Crystal record: AuSbSn2O6 (Pmm2)

The starting structure is that of PbTiO3 (P4mm), with Pb replaced by equal parts of Au and Sb and Ti replaced by Sn in one ordered arrangement.

How was it computed?
We optimised the atoms and lattice with plane-wave PBE in VASP, keeping the symmetry. We then ran the hybrid HSE06@PBE (GPAW) on the result. For comparison we relaxed it with the machine-learned potential MACE-MPA-0.

Computing times, on virtual CPUs of a shared server
Method | k-points | One run
PBE (VASP) | 7×3×7 | not given
HSE06@PBE (GPAW) | 4×2×4 | 5 min on 4 CPUs
MACE-MPA-0 | n/a | under 1 s on 1 CPU
One run is the wall time to compute the 10-atom cell from scratch, at fixed geometry with those k-points, plus any analysis of its bands, orbitals and charges, which differs between methods.

A machine-learned potential finds that this structure, once disturbed, distorts and gains at least 48 meV per atom.

Where are the atoms?
data_AuSbSn2O6
_symmetry_space_group_name_H-M 'Pmm2'
_symmetry_Int_Tables_number 25
_cell_length_a 4.006
_cell_length_b 8.498
_cell_length_c 4.102
_cell_angle_alpha 90
_cell_angle_beta 90
_cell_angle_gamma 90
loop_
_atom_site_label
_atom_site_fract_x
_atom_site_fract_y
_atom_site_fract_z
O1 0.5 0 0.5181
O2 0 0.3061 0.4881
O3 0.5 0.2427 0.9697
O4 0.5 0.5 0.5636
Sn1 0.5 0.2382 0.4583
Sb1 0 0.5 0.8034
Au1 0 0 0.9023

What does the calculation predict?
Property | Method and value
Band gap (eV) | PBE gives 0.46, HSE06@PBE gives 1.48
Formation energy (eV/atom) | PBE gives −1.010, MACE-MPA-0 gives −1.163
Volume per atom (Å³) | PBE gives 13.96, MACE-MPA-0 gives 13.98
Harmonic-mean electron mass (m_e) | PBE gives 0.538

In PBE the gap is indirect; the valence edge is mainly Au d and O p; the conduction edge is mainly Sn s and O p.

What is known of its stability?
At 0 K, MACE-MPA-0 finds it unstable, with imaginary vibration at the zone centre (down to 191i cm⁻¹).